Relaxed structures: IrCoGe4

Films of IrCoGe4 with (101) faces were cut to different thicknesses. Each has the bulk's composition, and bare surfaces. Indices refer to the conventional cell of the ordered crystal (P4/mmm). On the cubic axes of the simpler crystal in which Co and Ir aren't told apart, (101) is of the type {111}. The in-plane lattice was held at the bulk's, and all atoms relaxed.

IrCoGe4 (P4/mmm), relaxed in r2SCAN+rVV10:
{"group": "P4/mmm", "cell": {"a": 4.022, "c": 5.855}, "sites": [["Co", "1a", 0, 0, 0], ["Ge", "4i", 0, 0.5, 0.2321], ["Ir", "1d", 0.5, 0.5, 0.5]]}

The (101) surface of IrCoGe4 (P4/mmm), 6.6 Å film, relaxed in r2SCAN:
12
Lattice="7.1207 0 0 0 4.037 0 0 0 18.0944" pbc="T T F"
Ge 7.093 0 6.617
Ge 3.749 2.019 6.64
Ir 1.298 2.019 7.377
Co 4.858 0 7.45
Ge 5.982 2.019 8.214
Ge 2.578 0 8.251
Ge 4.778 0 9.843
Ge 1.373 2.019 9.881
Co 2.498 0 10.644
Ir 6.058 2.019 10.717
Ge 0.263 0 11.477
Ge 3.606 2.019 11.454

The (101) surface of IrCoGe4 (P4/mmm), 6.6 Å film, relaxed in PBEsol:
12
Lattice="7.0944 0 0 0 4.0375 0 0 0 18.0944" pbc="T T F"
Ge 7.072 0 6.619
Ge 3.738 2.019 6.645
Co 4.839 0 7.449
Ir 1.291 2.019 7.367
Ge 5.96 2.019 8.222
Ge 2.561 0 8.251
Ge 4.767 0 9.843
Ge 1.369 2.019 9.873
Co 2.489 0 10.646
Ir 6.038 2.019 10.727
Ge 3.59 2.019 11.45
Ge 0.257 0 11.475

The (101) surface of IrCoGe4 (P4/mmm), 6.6 Å film, relaxed in r2SCAN+rVV10:
12
Lattice="7.1039 0 0 0 4.0221 0 0 0 18.0944" pbc="T T F"
Ge 7.072 0 6.614
Ge 3.741 2.011 6.641
Ir 1.294 2.011 7.376
Co 4.845 0 7.451
Ge 5.969 2.011 8.218
Ge 2.571 0 8.256
Ge 4.767 0 9.839
Ge 1.37 2.011 9.876
Co 2.493 0 10.643
Ir 6.044 2.011 10.718
Ge 0.266 0 11.48
Ge 3.597 2.011 11.454

The (101) surface of IrCoGe4 (P4/mmm), 10.0 Å film, relaxed in r2SCAN:
18
Lattice="7.1207 0 0 0 4.037 0 0 0 21.4139" pbc="T T F"
Ge 7.104 0 6.585
Ge 3.747 2.019 6.607
Co 4.843 0 7.376
Ir 1.307 2.019 7.367
Ge 5.971 2.019 8.131
Ge 2.586 0 8.267
Ge 4.808 0 9.797
Ge 1.414 2.019 9.882
Co 2.53 0 10.707
Ir 6.09 2.019 10.707
Ge 3.646 2.019 11.532
Ge 0.252 0 11.616
Ge 2.474 0 13.147
Ge 6.21 2.019 13.283
Co 0.218 0 14.038
Ir 3.753 2.019 14.047
Ge 5.077 0 14.829
Ge 1.313 2.019 14.807

The (101) surface of IrCoGe4 (P4/mmm), 10.0 Å film, relaxed in PBEsol:
18
Lattice="7.0944 0 0 0 4.0375 0 0 0 21.4139" pbc="T T F"
Ge 0.001 0 6.594
Ge 3.747 2.019 6.614
Co 4.839 0 7.383
Ir 1.314 2.019 7.36
Ge 5.963 2.019 8.144
Ge 2.581 0 8.266
Ge 4.794 0 9.804
Ge 1.407 2.019 9.883
Co 2.521 0 10.707
Ir 6.068 2.019 10.707
Ge 3.635 2.019 11.531
Ge 0.247 0 11.61
Ge 2.461 0 13.147
Ge 6.173 2.019 13.27
Co 0.203 0 14.031
Ir 3.727 2.019 14.053
Ge 5.041 0 14.82
Ge 1.295 2.019 14.8

The (101) surface of IrCoGe4 (P4/mmm), 10.0 Å film, relaxed in r2SCAN+rVV10:
18
Lattice="7.1039 0 0 0 4.0221 0 0 0 21.4139" pbc="T T F"
Ge 7.08 0 6.585
Ge 3.735 2.011 6.61
Co 4.826 0 7.38
Ir 1.3 2.011 7.369
Ge 5.955 2.011 8.141
Ge 2.576 0 8.274
Ge 4.795 0 9.797
Ge 1.409 2.011 9.882
Co 2.524 0 10.707
Ir 6.076 2.011 10.707
Ge 3.639 2.011 11.532
Ge 0.253 0 11.617
Ge 2.473 0 13.14
Ge 6.197 2.011 13.273
Co 0.222 0 14.034
Ir 3.748 2.011 14.044
Ge 5.072 0 14.829
Ge 1.314 2.011 14.804

The (101) surface of IrCoGe4 (P4/mmm), 13.3 Å film, relaxed in r2SCAN:
24
Lattice="7.1207 0 0 0 4.037 0 0 0 24.7333" pbc="T T F"
Ge 6.959 0 6.635
Ge 3.623 2.019 6.675
Ir 1.145 2.019 7.401
Co 4.736 0 7.491
Ge 2.448 0 8.246
Ge 5.842 2.019 8.245
Ge 4.665 0 9.864
Ge 1.177 2.019 9.887
Co 2.335 0 10.643
Ir 5.898 2.019 10.878
Ge 3.434 2.019 11.365
Ge 0.182 0 11.63
Ge 2.583 0 13.104
Ge 6.452 2.019 13.368
Ir 3.988 2.019 13.855
Co 0.43 0 14.09
Ge 1.588 2.019 14.846
Ge 5.22 0 14.87
Ge 0.317 0 16.487
Ge 4.043 2.019 16.489
Co 5.15 0 17.242
Ir 1.62 2.019 17.332
Ge 2.927 0 18.098
Ge 6.263 2.019 18.058

The (101) surface of IrCoGe4 (P4/mmm), 13.3 Å film, relaxed in PBEsol:
24
Lattice="7.0944 0 0 0 4.0375 0 0 0 24.7333" pbc="T T F"
Ge 6.916 0 6.652
Ge 3.592 2.019 6.691
Ir 1.118 2.019 7.404
Co 4.698 0 7.505
Ge 2.413 0 8.253
Ge 5.798 2.019 8.272
Ge 4.64 0 9.88
Ge 1.144 2.019 9.891
Co 2.305 0 10.644
Ir 5.857 2.019 10.904
Ge 3.396 2.019 11.358
Ge 0.164 0 11.636
Ge 2.591 0 13.097
Ge 6.453 2.019 13.376
Ir 3.992 2.019 13.829
Co 0.45 0 14.089
Ge 1.611 2.019 14.842
Ge 5.209 0 14.853
Ge 0.342 0 16.48
Ge 4.051 2.019 16.461
Co 5.151 0 17.228
Ir 1.637 2.019 17.329
Ge 6.257 2.019 18.042
Ge 2.933 0 18.081

The (101) surface of IrCoGe4 (P4/mmm), 13.3 Å film, relaxed in r2SCAN+rVV10:
24
Lattice="7.1039 0 0 0 4.0221 0 0 0 24.7333" pbc="T T F"
Ge 6.922 0 6.651
Ge 3.596 2.011 6.691
Ir 1.122 2.011 7.417
Co 4.707 0 7.509
Ge 2.425 0 8.26
Ge 5.809 2.011 8.273
Ge 4.638 0 9.877
Ge 1.139 2.011 9.897
Co 2.304 0 10.644
Ir 5.859 2.011 10.913
Ge 3.398 2.011 11.356
Ge 0.171 0 11.64
Ge 2.587 0 13.093
Ge 6.464 2.011 13.378
Ir 4.003 2.011 13.821
Co 0.454 0 14.09
Ge 1.62 2.011 14.836
Ge 5.224 0 14.856
Ge 0.333 0 16.473
Ge 4.054 2.011 16.461
Co 5.155 0 17.224
Ir 1.636 2.011 17.316
Ge 6.266 2.011 18.042
Ge 2.94 0 18.082
